Crystal record: Y6C2NTe3 (C2/m)

The starting structure is a calculated one from the Alexandria database (agm004628924).

Method
We optimised the atoms and lattice with plane-wave r2SCAN in our DFT code, keeping the symmetry. For comparison we relaxed it with PBEsol (our DFT code) and the machine-learned potential PET-OMAD-S.

Computing times, on virtual CPUs of a shared AMD EPYC server
Method | k-points | One run
r2SCAN (our DFT code) | 6×6×5 | 2 min on 1 CPU
r2SCAN (VASP) | 6×6×5 | not given
PBEsol (our DFT code) | 6×6×5 | 80 s on 1 CPU
r2SCAN+SOC (our DFT code) | 6×6×5 | 68 s on 4 CPUs
HSE06 (our DFT code) | 6×6×5 | 66 s on 8 CPUs
PET-OMAD-S | n/a | under 1 s on 1 CPU
One run is the wall time to compute the 12-atom cell from scratch, at fixed geometry with those k-points, plus any analysis of its bands, orbitals and charges, which differs between methods.

The formation energy's elemental references include diamond-cubic C. The density of states is a broadened average over interpolated bands, and can be 20% or more from the value at the Fermi level itself.

Structure
The crystal is monoclinic (C2/m). Its primitive cell in POSCAR format:
Y6C2NTe3
1.0
3.3107 -5.7325 0.0003
3.3107 5.7325 0.0003
-2.2058 0 6.9281
C N Y Te
2 1 6 3
Direct
0.6667 0.3333 0
0.3333 0.6667 0
0 0 0
0.2708 0.2708 0.8119
0.7292 0.7292 0.1881
0.0625 0.3958 0.1878
0.9375 0.6042 0.8122
0.6042 0.9375 0.8122
0.3958 0.0625 0.1878
0.5 0.5 0.5
0.833 0.167 0.5
0.167 0.833 0.5

Properties
Property | r2SCAN | PBEsol | PET-OMAD-S
Formation energy (eV/atom) | −1.310 | −1.145 | −1.151
Volume per atom (Å³) | 21.91 | 21.11 | 21.13
Bulk modulus (GPa) | n/a | 97 | 96
Density of states within 0.4 eV of E_F (states/eV per atom) | 0.24 | 0.26 | n/a
Shear modulus (GPa) | n/a | 61 | 60
Debye temperature from elasticity (K) | n/a | 372 | 371
Highest phonon at Γ (cm⁻¹) | n/a | 406 | 408

It has no band gap in r2SCAN, and the states at the Fermi level are mainly Y d. It has none in HSE06 either.

Stability
At 0 K, PBEsol finds no imaginary vibration at the zone centre.